Relaxed structures: FeTi2S2Se2

Films of FeTi2S2Se2 with (001) faces were cut to different thicknesses. Each has the bulk's composition, and bare surfaces. Indices refer to the conventional cell of the ordered crystal (C2/m). The in-plane lattice was held at the bulk's, and all atoms relaxed.

The (001) surface of FeTi2S2Se2 (C2/m), 5.2 Å film, relaxed in PBEsol (GPAW) (doubtful):
7
Lattice="6.4348 -0.0011 0 -0.8817 3.2521 0 0 0 17.7163" pbc="T T F"
Se 2.602 2.451 6.493
Ti 0.809 1.965 7.947
S 4.982 1.351 8.302
Fe 3.103 2.587 8.858
S 2.106 0.571 9.414
Ti 5.398 3.209 9.77
Se 3.605 2.723 11.224

The (001) surface of FeTi2S2Se2 (C2/m), 15.7 Å film, relaxed in PBEsol (GPAW) (doubtful):
21
Lattice="6.4348 -0.0011 0 -0.8817 3.2521 0 0 0 28.1772" pbc="T T F"
Se 2.637 2.461 6.472
Ti 0.786 1.959 7.886
S 5.035 1.365 8.496
Fe 3.117 2.591 8.823
S 2.12 0.575 9.183
Ti 5.52 3.242 10.135
Se 3.303 2.641 11.204
Se 0.47 1.873 11.721
Ti 4.67 1.266 12.796
S 2.58 0.7 13.885
Fe 0.654 1.923 14.089
S 5.162 3.145 14.292
Ti 3.072 2.578 15.381
Se 0.837 1.972 16.457
Se 4.439 1.203 16.974
Ti 2.222 0.602 18.042
S 0.069 0.019 18.994
Fe 4.625 1.254 19.354
S 2.707 2.48 19.681
Ti 0.521 1.887 20.292
Se 5.104 1.384 21.705
